Crystal record: Ba3SrO8 (Imm2)

Ba3SrO8 was derived from SrO2 (Pnma) by replacing 75% of the Sr by Ba in an ordered pattern.

Method
The DFT code relaxed the cell in PBEsol, with the DFT code's soft PAW datasets, plane waves to 420 eV, Gaussian smearing of 0.02 eV. A copy was also relaxed with the hybrid HSE06 and r2SCAN.

Computing times, on virtual CPUs of a shared AMD EPYC server
Method | k-points | One run
PBEsol | 6×6×6 | 64 s on 1 CPU
r2SCAN | 6×6×6 | 69 s on 1 CPU
HSE06 | 3×3×3 | 85 s on 1 CPU
One run is the wall time to compute the 12-atom cell from scratch, at fixed geometry with those k-points, plus any analysis of its bands, orbitals and charges, which differs between methods. Semilocal runs correct the energies, forces and stresses of HSE06 for a coarse k-mesh, and a single run's time leaves them out.

The HSE06 k-mesh is coarse, which can put its gap about 0.05 eV off.

Structure
data_Ba3SrO8
_symmetry_space_group_name_H-M 'Imm2'
_symmetry_Int_Tables_number 44
_cell_length_a 5.774
_cell_length_b 10.189
_cell_length_c 7.927
_cell_angle_alpha 90
_cell_angle_beta 90
_cell_angle_gamma 90
loop_
_atom_site_label
_atom_site_fract_x
_atom_site_fract_y
_atom_site_fract_z
O1 0.1275 0.2431 0.14
O2 0.1281 0 0.8698
O3 0.3712 0 0.3574
Ba1 0 0.251 0.8171
Ba2 0 0.5 0.1803
Sr1 0 0 0.171

Properties
Band gap (eV): PBEsol gives 2.49, HSE06 gives 4.14, r2SCAN gives 2.88
Formation energy (eV/atom): PBEsol gives −1.921, HSE06 gives −1.861, r2SCAN gives −2.000
Volume per atom (Å³): PBEsol gives 19.43, HSE06 gives 20.06, r2SCAN gives 19.86
Mean static permittivity: PBEsol gives 8.1, r2SCAN gives 7.6
Bulk modulus (GPa): PBEsol gives 48, HSE06 gives 54, r2SCAN gives 38
Harmonic-mean electron mass (m_e): PBEsol gives 0.983, HSE06 gives 0.899, r2SCAN gives 0.955

In PBEsol the gap is indirect; the valence edge is mainly O p. The machine-learned potential MACE-MPA-0 has no result, as it relaxes the crystal to another structure.

Stability
At 0 K, PBEsol finds no imaginary vibration at the zone centre.